Tetragonal La4GeTeSe2 from first principles

This crystal was built from La4SnSe3 (I4/mmm) by replacing 33.3% of the Se by Te in an ordered pattern, then replacing Sn by Ge.

Structure relaxed by PBEsol in the program VASP. Also run on that structure: the hybrid HSE06 (VASP). Relaxed separately: the machine-learned potential SevenNet-0.

Computing times, on virtual CPUs of a shared Intel Xeon server
Method | k-points | One run
PBEsol (VASP) | 8×8×8 | 3.8 min on 8 CPUs
OFR2 (VASP) | 8×8×8 | 23 min on 4 CPUs
HSE06 (VASP) | 6×6×6 | 47 min on 16 CPUs
SevenNet-0 | n/a | under 1 s on 1 CPU
One run is the wall time to compute the 8-atom cell from scratch, at fixed geometry with those k-points, plus any analysis of its bands, orbitals and charges, which differs between methods. HSE06 (VASP) takes its exact exchange from every second k-point along each axis.

HSE06 tends to make a metal's bands too wide and its moments too large, so a GGA is often nearer to measurement. The density of states is a broadened average over interpolated bands, and can be 20% or more from the value at the Fermi level itself.

The crystal is tetragonal (I4/mmm). Its primitive cell in POSCAR format:
La4GeTeSe2
1.0
0 6.1686 -4.3586
0 6.1686 4.3586
4.3586 -6.1686 0
Te Se Ge La
1 2 1 4
Direct
0.5 0.5 0
0.75 0.25 0.5
0.25 0.75 0.5
0 0 0
0.5 0 0.5
0 0.5 0.5
0.2409 0.2409 0
0.7591 0.7591 0

At 0 K, SevenNet-0 finds no imaginary vibration in a supercell of 64 atoms.

Property | Method and value
Formation energy (eV/atom) | PBEsol gives −1.651, SevenNet-0 gives −1.634
Volume per atom (Å³) | PBEsol gives 29.30, SevenNet-0 gives 30.54
Bulk modulus (GPa) | SevenNet-0 gives 59
Density of states at E_F (states/eV per atom) | PBEsol gives 0.43, HSE06 gives 0.32

It has no band gap in PBEsol, and the states at the Fermi level are mainly La d and La f. It has none in HSE06 either.